Relaxed structures: MnAgAl2

Films of MnAgAl2 with (110) faces were cut to different thicknesses. Each has the bulk's composition, and bare surfaces. Indices refer to the conventional cell of the ordered crystal (P4/mmm). The in-plane lattice was held at the bulk's, and all atoms relaxed.

MnAgAl2 (P4/mmm), spin-polarized, relaxed in r2SCAN:
{"group": "P4/mmm", "cell": {"a": 2.817, "c": 7.532}, "sites": [["Ag", "1b", 0, 0, 0.5], ["Al", "2h", 0.5, 0.5, 0.2288], ["Mn", "1a", 0, 0, 0]]}

MnAgAl2 (P4/mmm), spin-polarized, relaxed in PBEsol:
{"group": "P4/mmm", "cell": {"a": 2.777, "c": 7.402}, "sites": [["Ag", "1b", 0, 0, 0.5], ["Al", "2h", 0.5, 0.5, 0.2187], ["Mn", "1a", 0, 0, 0]]}

The (110) surface of MnAgAl2 (P4/mmm), 3.9 Å film, spin-polarized, relaxed in r2SCAN:
8
Lattice="7.5348 0 0 0 3.9835 0 0 0 14.9633" pbc="T T F"
Ag 3.767 1.992 6.336
Al 1.882 0 6.509
Al 5.653 0 6.509
Mn 0 1.992 6.55
Mn 0 0 8.413
Al 1.882 1.992 8.454
Al 5.653 1.992 8.454
Ag 3.767 0 8.627

The (110) surface of MnAgAl2 (P4/mmm), 3.9 Å film, spin-polarized, relaxed in PBEsol:
8
Lattice="7.4021 0 0 0 3.9267 0 0 0 14.9633" pbc="T T F"
Ag 3.701 1.963 6.368
Al 1.793 0 6.48
Al 5.609 0 6.48
Mn 0 1.963 6.643
Mn 0 0 8.32
Al 1.793 1.963 8.483
Al 5.609 1.963 8.483
Ag 3.701 0 8.595

The (110) surface of MnAgAl2 (P4/mmm), 5.9 Å film, spin-polarized, relaxed in r2SCAN:
12
Lattice="7.5348 0 0 0 3.9835 0 0 0 16.9266" pbc="T T F"
Ag 3.767 1.992 6.378
Al 1.783 0 6.46
Al 5.751 0 6.46
Mn 0 1.992 6.47
Mn 0 0 8.463
Ag 3.767 0 8.463
Al 1.76 1.992 8.463
Al 5.775 1.992 8.463
Al 1.783 0 10.467
Al 5.751 0 10.467
Mn 0 1.992 10.457
Ag 3.767 1.992 10.549

The (110) surface of MnAgAl2 (P4/mmm), 5.9 Å film, spin-polarized, relaxed in PBEsol:
12
Lattice="7.4021 0 0 0 3.9267 0 0 0 16.9266" pbc="T T F"
Al 1.687 0 6.428
Al 5.715 0 6.428
Ag 3.701 1.963 6.375
Mn 0 1.963 6.594
Mn 0 0 8.463
Ag 3.701 0 8.463
Al 1.717 1.963 8.463
Al 5.685 1.963 8.463
Mn 0 1.963 10.333
Al 1.687 0 10.498
Al 5.715 0 10.498
Ag 3.701 1.963 10.552

The (110) surface of MnAgAl2 (P4/mmm), 7.9 Å film, spin-polarized, relaxed in r2SCAN:
16
Lattice="7.5348 0 0 0 3.9835 0 0 0 18.8899" pbc="T T F"
Ag 3.767 1.992 6.349
Al 1.807 0 6.434
Al 5.728 0 6.434
Mn 0 1.992 6.461
Mn 0 0 8.439
Ag 3.767 0 8.443
Al 1.746 1.992 8.44
Al 5.789 1.992 8.44
Ag 3.767 1.992 10.447
Al 1.746 0 10.45
Al 5.789 0 10.45
Mn 0 1.992 10.451
Mn 0 0 12.429
Ag 3.767 0 12.541
Al 1.807 1.992 12.456
Al 5.728 1.992 12.456

The (110) surface of MnAgAl2 (P4/mmm), 7.9 Å film, spin-polarized, relaxed in PBEsol:
16
Lattice="7.4021 0 0 0 3.9267 0 0 0 18.8899" pbc="T T F"
Al 1.706 0 6.405
Al 5.696 0 6.405
Ag 3.701 1.963 6.374
Mn 0 1.963 6.582
Ag 3.701 0 8.437
Al 1.686 1.963 8.449
Al 5.716 1.963 8.449
Mn 0 0 8.463
Al 1.686 0 10.441
Al 5.716 0 10.441
Mn 0 1.963 10.427
Ag 3.701 1.963 10.453
Mn 0 0 12.308
Ag 3.701 0 12.516
Al 1.706 1.963 12.485
Al 5.696 1.963 12.485

The (110) surface of MnAgAl2 (P4/mmm), 9.8 Å film, spin-polarized, relaxed in r2SCAN:
20
Lattice="7.5348 0 0 0 3.9835 0 0 0 20.8532" pbc="T T F"
Ag 3.767 1.992 6.303
Al 1.814 0 6.393
Al 5.72 0 6.393
Mn 0 1.992 6.393
Mn 0 0 8.399
Ag 3.767 0 8.421
Al 1.75 1.992 8.405
Al 5.784 1.992 8.405
Al 1.72 0 10.427
Al 5.815 0 10.427
Mn 0 1.992 10.427
Ag 3.767 1.992 10.427
Ag 3.767 0 12.432
Al 1.75 1.992 12.448
Al 5.784 1.992 12.448
Mn 0 0 12.454
Al 1.814 0 14.46
Al 5.72 0 14.46
Mn 0 1.992 14.46
Ag 3.767 1.992 14.55

The (110) surface of MnAgAl2 (P4/mmm), 9.8 Å film, spin-polarized, relaxed in PBEsol:
20
Lattice="7.4021 0 0 0 3.9267 0 0 0 20.8532" pbc="T T F"
Al 1.691 0 6.413
Al 5.711 0 6.413
Ag 3.701 1.963 6.399
Mn 0 1.963 6.594
Ag 3.701 0 8.445
Al 1.68 1.963 8.447
Al 5.722 1.963 8.447
Mn 0 0 8.47
Al 1.642 0 10.427
Al 5.76 0 10.427
Mn 0 1.963 10.427
Ag 3.701 1.963 10.427
Mn 0 0 12.383
Ag 3.701 0 12.408
Al 1.68 1.963 12.407
Al 5.722 1.963 12.407
Mn 0 1.963 14.259
Al 1.691 0 14.44
Al 5.711 0 14.44
Ag 3.701 1.963 14.454
